Relaxed structures: YBiO4

In YBiO4, one Y atom in 4 was replaced by Ba, Lu or Pb. All runs used one cell of 24 atoms, in which the atoms and the lattice relaxed.

Ba substituting for Y in YBiO4 (I41/amd), 1 in 4, spin-polarized, relaxed in r2SCAN (VASP):
{"group": "P-4m2", "cell": {"a": 7.472, "c": 7.102}, "sites": [["Ba", "1c", 0.5, 0.5, 0.5], ["Bi", "1b", 0.5, 0.5, 0], ["Bi", "1d", 0, 0, 0.5], ["Bi", "2g", 0, 0.5, 0.7628], ["O", "4j", 0, 0.1866, 0.2946], ["O", "4j", 0, 0.3089, 0.9586], ["O", "4k", 0.1695, 0.5, 0.5445], ["O", "4k", 0.2965, 0.5, 0.1808], ["Y", "1a", 0, 0, 0], ["Y", "2g", 0, 0.5, 0.2492]]}

Ba substituting for Y in YBiO4 (I41/amd), 1 in 4, spin-polarized, relaxed in PBE (VASP) (doubtful):
{"group": "P-4m2", "cell": {"a": 7.537, "c": 7.145}, "sites": [["Ba", "1c", 0.5, 0.5, 0.5], ["Bi", "1b", 0.5, 0.5, 0], ["Bi", "1d", 0, 0, 0.5], ["Bi", "2g", 0, 0.5, 0.7621], ["O", "4j", 0, 0.1864, 0.2929], ["O", "4j", 0, 0.3095, 0.9606], ["O", "4k", 0.1711, 0.5, 0.544], ["O", "4k", 0.2969, 0.5, 0.1828], ["Y", "1a", 0, 0, 0], ["Y", "2g", 0, 0.5, 0.2495]]}

Lu substituting for Y in YBiO4 (I41/amd), 1 in 4, relaxed in r2SCAN (VASP):
{"group": "P-4m2", "cell": {"a": 7.284, "c": 6.986}, "sites": [["Bi", "1b", 0.5, 0.5, 0], ["Bi", "1d", 0, 0, 0.5], ["Bi", "2g", 0, 0.5, 0.7485], ["Lu", "1c", 0.5, 0.5, 0.5], ["O", "4j", 0, 0.1892, 0.2936], ["O", "4j", 0, 0.3112, 0.9559], ["O", "4k", 0.1914, 0.5, 0.5431], ["O", "4k", 0.3127, 0.5, 0.2093], ["Y", "1a", 0, 0, 0], ["Y", "2g", 0, 0.5, 0.2493]]}

Lu substituting for Y in YBiO4 (I41/amd), 1 in 4, relaxed in PBE (VASP):
{"group": "P-4m2", "cell": {"a": 7.364, "c": 7.022}, "sites": [["Bi", "1b", 0.5, 0.5, 0], ["Bi", "1d", 0, 0, 0.5], ["Bi", "2g", 0, 0.5, 0.7488], ["Lu", "1c", 0.5, 0.5, 0.5], ["O", "4j", 0, 0.1889, 0.2918], ["O", "4j", 0, 0.3114, 0.9578], ["O", "4k", 0.1908, 0.5, 0.5412], ["O", "4k", 0.3126, 0.5, 0.2107], ["Y", "1a", 0, 0, 0], ["Y", "2g", 0, 0.5, 0.2495]]}

Pb substituting for Y in YBiO4 (I41/amd), 1 in 4, relaxed in r2SCAN (VASP):
{"group": "P-4m2", "cell": {"a": 7.282, "c": 7.07}, "sites": [["Bi", "1b", 0.5, 0.5, 0], ["Bi", "1d", 0, 0, 0.5], ["Bi", "2g", 0, 0.5, 0.7517], ["O", "4j", 0, 0.1891, 0.2944], ["O", "4j", 0, 0.311, 0.9582], ["O", "4k", 0.192, 0.5, 0.5423], ["O", "4k", 0.3101, 0.5, 0.2047], ["Pb", "1c", 0.5, 0.5, 0.5], ["Y", "1a", 0, 0, 0], ["Y", "2g", 0, 0.5, 0.2467]]}

Pb substituting for Y in YBiO4 (I41/amd), 1 in 4, relaxed in PBE (VASP):
{"group": "P-4m2", "cell": {"a": 7.368, "c": 7.108}, "sites": [["Bi", "1b", 0.5, 0.5, 0], ["Bi", "1d", 0, 0, 0.5], ["Bi", "2g", 0, 0.5, 0.7526], ["O", "4j", 0, 0.1888, 0.2922], ["O", "4j", 0, 0.3111, 0.9605], ["O", "4k", 0.1901, 0.5, 0.5403], ["O", "4k", 0.3096, 0.5, 0.2062], ["Pb", "1c", 0.5, 0.5, 0.5], ["Y", "1a", 0, 0, 0], ["Y", "2g", 0, 0.5, 0.247]]}
